CaScTl6 (P4/mmm)

This crystal was modelled from CaScIn6 (P4/mmm) by replacing In by Tl.

How was it computed?
We optimised the atoms and lattice with plane-wave r2SCAN in VASP, keeping the symmetry. For comparison we relaxed it with PBEsol (VASP), the machine-learned potential PET-OMat-S and N12 (VASP).

Computing times, on virtual CPUs of a shared Intel Xeon server
Method | k-points | One run
r2SCAN (VASP) | 8×8×4 | not given
r2SCAN (GPAW) | 8×8×4 | 4.1 min on 8 CPUs
PBEsol (VASP) | 8×8×4 | not given
N12 (VASP) | 8×8×4 | not given
TPSS (VASP) | 8×8×4 | not given
PET-OMat-S | n/a | under 1 s on 1 CPU
One run is the wall time to compute the 8-atom cell from scratch, at fixed geometry with those k-points, plus any analysis of its bands, orbitals and charges, which differs between methods.

N12 is a nonseparable gradient functional of the Minnesota family, fitted to molecules and solids. The density of states is a broadened average over interpolated bands, and can be 20% or more from the value at the Fermi level itself.

Where are the atoms?
The crystal is tetragonal (P4/mmm). Its primitive cell in fractional coordinates:
a, b, c = 4.724, 4.724, 9.494 Å; α, β, γ = 90°, 90°, 90°
Ca 0 0 0
Sc 0 0 0.5
Tl 0.5 0.5 0
Tl 0.5 0.5 0.5
Tl 0 0.5 0.2593
Tl 0 0.5 0.7407
Tl 0.5 0 0.2593
Tl 0.5 0 0.7407

What is known of its stability?
At 0 K, PET-OMat-S finds no imaginary vibration in a supercell of 32 atoms.

What does the calculation predict?
Property | Method and value
Formation energy (eV/atom) | r2SCAN gives −0.201, PBEsol gives −0.218, PET-OMat-S gives −0.182, N12 gives −0.128
Volume per atom (Å³) | r2SCAN gives 26.48, PBEsol gives 25.54, PET-OMat-S gives 27.47, N12 gives 26.20
Bulk modulus (GPa) | PET-OMat-S gives 35
Density of states at E_F (states/eV per atom) | r2SCAN gives 0.64, PBEsol gives 0.65, N12 gives 0.68

It has no band gap in r2SCAN, and the states at the Fermi level are mainly Tl p and Sc d.